Relaxed structures: Pb2SnHgTe4

The Hg and Pb atoms of Pb2SnHgTe4 were arranged in different patterns on the sites that they share. All patterns used one cell of 16 atoms with 6 of these sites, and the atoms and the lattice relaxed.

Pb2SnHgTe4 (P4mm), relaxed in PBEsol:
{"group": "P4mm", "cell": {"a": 4.456, "c": 12.589}, "sites": [["Hg", "1b", 0.5, 0.5, 0.9992], ["Pb", "1a", 0, 0, 0.2476], ["Pb", "1b", 0.5, 0.5, 0.4993], ["Sn", "1a", 0, 0, 0.7544], ["Te", "1a", 0, 0, 0.505], ["Te", "1a", 0, 0, 0.9967], ["Te", "1b", 0.5, 0.5, 0.2432], ["Te", "1b", 0.5, 0.5, 0.7546]]}
